Relaxed structures: Pb4SSe3

A uniaxial stress strained Pb4SSe3 along [001]. Positive strain is tensile. The atoms and the rest of the lattice relaxed, so that the only stress is the imposed one.

Pb4SSe3 (P4/mmm), -1.5% uniaxial strain along [001], relaxed in PBEsol (VASP):
{"group": "P4/mmm", "cell": {"a": 4.283, "c": 11.957}, "sites": [["Pb", "1c", 0.5, 0.5, 0], ["Pb", "1d", 0.5, 0.5, 0.5], ["Pb", "2g", 0, 0, 0.255], ["S", "1b", 0, 0, 0.5], ["Se", "1a", 0, 0, 0], ["Se", "2h", 0.5, 0.5, 0.2509]]}

Pb4SSe3 (P4/mmm), -1.5% uniaxial strain along [001], relaxed in PBE (GPAW):
{"group": "P4/mmm", "cell": {"a": 4.357, "c": 12.161}, "sites": [["Pb", "1c", 0.5, 0.5, 0], ["Pb", "1d", 0.5, 0.5, 0.5], ["Pb", "2g", 0, 0, 0.2551], ["S", "1b", 0, 0, 0.5], ["Se", "1a", 0, 0, 0], ["Se", "2h", 0.5, 0.5, 0.2511]]}

Pb4SSe3 (P4/mmm), -1.5% uniaxial strain along [001], relaxed in r2SCAN (VASP):
{"group": "P4/mmm", "cell": {"a": 4.338, "c": 12.099}, "sites": [["Pb", "1c", 0.5, 0.5, 0], ["Pb", "1d", 0.5, 0.5, 0.5], ["Pb", "2g", 0, 0, 0.255], ["S", "1b", 0, 0, 0.5], ["Se", "1a", 0, 0, 0], ["Se", "2h", 0.5, 0.5, 0.2512]]}

Pb4SSe3 (P4/mmm), -3% uniaxial strain along [001], relaxed in PBEsol (VASP):
{"group": "P4/mmm", "cell": {"a": 4.286, "c": 11.775}, "sites": [["Pb", "1c", 0.5, 0.5, 0], ["Pb", "1d", 0.5, 0.5, 0.5], ["Pb", "2g", 0, 0, 0.255], ["S", "1b", 0, 0, 0.5], ["Se", "1a", 0, 0, 0], ["Se", "2h", 0.5, 0.5, 0.2508]]}

Pb4SSe3 (P4/mmm), -3% uniaxial strain along [001], relaxed in PBE (GPAW):
{"group": "P4/mmm", "cell": {"a": 4.363, "c": 11.976}, "sites": [["Pb", "1c", 0.5, 0.5, 0], ["Pb", "1d", 0.5, 0.5, 0.5], ["Pb", "2g", 0, 0, 0.255], ["S", "1b", 0, 0, 0.5], ["Se", "1a", 0, 0, 0], ["Se", "2h", 0.5, 0.5, 0.251]]}

Pb4SSe3 (P4/mmm), -3% uniaxial strain along [001], relaxed in r2SCAN (VASP):
{"group": "P4/mmm", "cell": {"a": 4.344, "c": 11.915}, "sites": [["Pb", "1c", 0.5, 0.5, 0], ["Pb", "1d", 0.5, 0.5, 0.5], ["Pb", "2g", 0, 0, 0.2549], ["S", "1b", 0, 0, 0.5], ["Se", "1a", 0, 0, 0], ["Se", "2h", 0.5, 0.5, 0.251]]}

Pb4SSe3 (P4/mmm), -4.5% uniaxial strain along [001], relaxed in PBEsol (VASP):
{"group": "P4/mmm", "cell": {"a": 4.287, "c": 11.593}, "sites": [["Pb", "1c", 0.5, 0.5, 0], ["Pb", "1d", 0.5, 0.5, 0.5], ["Pb", "2g", 0, 0, 0.2551], ["S", "1b", 0, 0, 0.5], ["Se", "1a", 0, 0, 0], ["Se", "2h", 0.5, 0.5, 0.2506]]}

Pb4SSe3 (P4/mmm), -4.5% uniaxial strain along [001], relaxed in PBE (GPAW):
{"group": "P4/mmm", "cell": {"a": 4.369, "c": 11.791}, "sites": [["Pb", "1c", 0.5, 0.5, 0], ["Pb", "1d", 0.5, 0.5, 0.5], ["Pb", "2g", 0, 0, 0.255], ["S", "1b", 0, 0, 0.5], ["Se", "1a", 0, 0, 0], ["Se", "2h", 0.5, 0.5, 0.2509]]}

Pb4SSe3 (P4/mmm), -4.5% uniaxial strain along [001], relaxed in r2SCAN (VASP):
{"group": "P4/mmm", "cell": {"a": 4.35, "c": 11.731}, "sites": [["Pb", "1c", 0.5, 0.5, 0], ["Pb", "1d", 0.5, 0.5, 0.5], ["Pb", "2g", 0, 0, 0.2548], ["S", "1b", 0, 0, 0.5], ["Se", "1a", 0, 0, 0], ["Se", "2h", 0.5, 0.5, 0.2509]]}

Pb4SSe3 (P4/mmm), -4.5% uniaxial strain along [001], other dimensions held, relaxed in PBEsol (VASP):
{"group": "P4/mmm", "cell": {"a": 4.279, "c": 11.593}, "sites": [["Pb", "1c", 0.5, 0.5, 0], ["Pb", "1d", 0.5, 0.5, 0.5], ["Pb", "2g", 0, 0, 0.2551], ["S", "1b", 0, 0, 0.5], ["Se", "1a", 0, 0, 0], ["Se", "2h", 0.5, 0.5, 0.2506]]}

Pb4SSe3 (P4/mmm), -4.5% uniaxial strain along [001], other dimensions held, relaxed in PBE (GPAW):
{"group": "P4/mmm", "cell": {"a": 4.351, "c": 11.791}, "sites": [["Pb", "1c", 0.5, 0.5, 0], ["Pb", "1d", 0.5, 0.5, 0.5], ["Pb", "2g", 0, 0, 0.255], ["S", "1b", 0, 0, 0.5], ["Se", "1a", 0, 0, 0], ["Se", "2h", 0.5, 0.5, 0.2509]]}

Pb4SSe3 (P4/mmm), -4.5% uniaxial strain along [001], other dimensions held, relaxed in r2SCAN (VASP):
{"group": "P4/mmm", "cell": {"a": 4.332, "c": 11.731}, "sites": [["Pb", "1c", 0.5, 0.5, 0], ["Pb", "1d", 0.5, 0.5, 0.5], ["Pb", "2g", 0, 0, 0.2548], ["S", "1b", 0, 0, 0.5], ["Se", "1a", 0, 0, 0], ["Se", "2h", 0.5, 0.5, 0.2509]]}
